Relaxed structures: GeO2

One point defect at a time was put into GeO2: Ge vacancy; H interstitial. The perfect cell has 24 atoms. Its lattice was held, and the atoms relaxed.

GeO2 (P41212), relaxed in MS1 (VASP):
{"group": "P4_12_12", "cell": {"a": 5.11, "c": 7.219}, "sites": [["Ge", "4a", 0.1829, 0.8171, 0.25], ["O", "8b", 0.1483, 0.2292, 0.7993]]}

A neutral Ge vacancy in GeO2 (P41212), 24-atom cell, spin-polarized, relaxed in r2SCAN (VASP):
{"group": "C2", "cell": {"a": 15.854, "b": 7.045, "c": 7.045, "beta": 116.39}, "sites": [["Ge", "2a", 0, 0.9671, 0], ["Ge", "4c", 0.1038, 0.2922, 0.3525], ["Ge", "4c", 0.1242, 0.7233, 0.7933], ["Ge", "4c", 0.2449, 0.5507, 0.2565], ["O", "4c", 0.0143, 0.2826, 0.6667], ["O", "4c", 0.0396, 0.8212, 0.8559], ["O", "4c", 0.0723, 0.5406, 0.598], ["O", "4c", 0.0942, 0.1035, 0.1772], ["O", "4c", 0.1358, 0.4936, 0.2512], ["O", "4c", 0.1671, 0.877, 0.6608], ["O", "4c", 0.2058, 0.25, 0.586], ["O", "4c", 0.2214, 0.619, 0.9992]]}

A neutral Ge vacancy in GeO2 (P41212), 24-atom cell, spin-polarized, relaxed in MS1 (VASP):
{"group": "C2", "cell": {"a": 16.146, "b": 7.226, "c": 7.226, "beta": 116.59}, "sites": [["Ge", "2a", 0, 0.9678, 0], ["Ge", "4c", 0.1083, 0.2778, 0.3469], ["Ge", "4c", 0.1208, 0.7308, 0.8032], ["Ge", "4c", 0.2457, 0.5456, 0.2537], ["O", "4c", 0.0059, 0.2944, 0.6711], ["O", "4c", 0.0348, 0.825, 0.854], ["O", "4c", 0.072, 0.5592, 0.603], ["O", "4c", 0.0944, 0.0982, 0.1697], ["O", "4c", 0.1425, 0.4742, 0.2555], ["O", "4c", 0.1648, 0.8849, 0.6827], ["O", "4c", 0.2061, 0.2314, 0.5779], ["O", "4c", 0.2161, 0.6318, 0.0066]]}

A neutral H interstitial in GeO2 (P41212), 24-atom cell, relaxed in r2SCAN (VASP):
25
Lattice="-4.9819 4.9819 0 -4.9819 -4.9819 0 4.9819 0 7.1011" pbc="T T T"
O -3.757 -1.645 0.144
O -3.618 3.361 0.215
O -3.878 -4.111 1.429
O -3.753 0.83 1.404
Ge -4.177 -0.86 1.669
Ge -4.149 4.141 1.701
O -5.896 -1.093 1.98
O -0.896 -1.069 1.974
O -3.404 -1.47 3.139
O -3.406 3.59 3.194
Ge -1.693 -1.762 3.365
Ge -1.689 3.318 3.455
O -1.258 -3.429 3.683
O -1.393 1.596 3.757
O -1.22 -0.857 4.982
O -1.183 4.058 4.983
Ge -0.808 -4.206 5.205
Ge -0.849 0.973 5.297
O -4.081 1.016 5.539
O 0.877 1.105 5.546
H -1.259 -1.434 5.784
O -1.587 -3.366 6.564
O -1.64 1.393 6.802
Ge -3.378 1.632 7.031
Ge 1.678 1.655 7.022

A neutral H interstitial in GeO2 (P41212), 24-atom cell, relaxed in PBEsol (GPAW):
25
Lattice="-4.9546 4.9546 0 -4.9546 -4.9546 0 4.9546 0 7.2098" pbc="T T T"
O -3.707 -1.598 0.138
O -3.629 3.389 0.194
O -3.687 0.861 1.447
O -3.88 -4.045 1.479
Ge -4.142 -0.849 1.699
Ge -4.128 4.122 1.736
O -5.887 -1.081 2.001
O -0.929 -1.045 1.991
O -3.418 -1.469 3.214
O -3.415 3.562 3.262
Ge -1.681 -1.754 3.421
Ge -1.67 3.298 3.519
O -1.224 -3.447 3.693
O -1.391 1.55 3.82
O -1.22 -0.899 5.062
O -1.182 4.015 5.091
Ge -0.792 -4.169 5.269
Ge -0.857 0.94 5.393
O -4.015 1.009 5.615
O 0.897 1.065 5.623
H -1.299 -1.536 5.849
O -1.56 -3.214 6.597
O -1.597 1.355 6.949
Ge 1.662 1.664 7.121
Ge -3.356 1.622 7.151
